Crystal record: Sr2CrTiO6 (Fm-3m)

Sr2CrTiO6 was derived from Sr2CrSnO6 (Fm-3m) by replacing Sn by Ti.

How was it computed?
The geometry is from r2SCAN (VASP, 520 eV cutoff) under symmetry constraints. Values from the machine-learned potential SevenNet-0 follow a separate relaxation.

Computing times, on virtual CPUs of a shared Intel Xeon server
Method | k-points | One run
r2SCAN (VASP) | 7×7×7 | not given
r2SCAN (GPAW) | 7×7×7 | 2.6 min on 8 CPUs
r2SCAN+rVV10 (VASP) | 7×7×7 | not given
SevenNet-0 | n/a | under 1 s on 1 CPU
One run is the wall time to compute the 10-atom cell from scratch, at fixed geometry with those k-points, plus any analysis of its bands, orbitals and charges, which differs between methods.

r2SCAN tends to overstate a metal's moments. r2SCAN often misses the gap of magnetic compounds like this one. The density of states is a broadened average over interpolated bands, and can be 20% or more from the value at the Fermi level itself. Bulk Sr2CrTiO6 was computed with parallel spins. At its relaxed geometry under PBEsol, one antiparallel start ends about 65 meV per magnetic atom higher, and no other order was tried.

Where are the atoms?
The crystal is cubic (Fm-3m). Its primitive cell in POSCAR format:
Sr2CrTiO6
1.0
0 3.8675 3.8675
3.8675 0 3.8675
3.8675 3.8675 0
O Cr Sr Ti
6 1 2 1
Direct
0.7524 0.2476 0.2476
0.2476 0.7524 0.7524
0.2476 0.7524 0.2476
0.7524 0.2476 0.7524
0.2476 0.2476 0.7524
0.7524 0.7524 0.2476
0 0 0
0.25 0.25 0.25
0.75 0.75 0.75
0.5 0.5 0.5

What is known of its stability?
At 0 K, SevenNet-0 finds it unstable against strain.

What does the calculation predict?
Method | Formation energy (eV/atom) | Spin moment per atom (μB) | Volume per atom (Å³) | Density of states at E_F (states/eV per atom)
r2SCAN | −3.086 | 0.20 | 11.57 | 0.37
SevenNet-0 | n/a | n/a | 11.87 | n/a

It has no band gap in r2SCAN, and the states at the Fermi level are mainly Cr d and O p.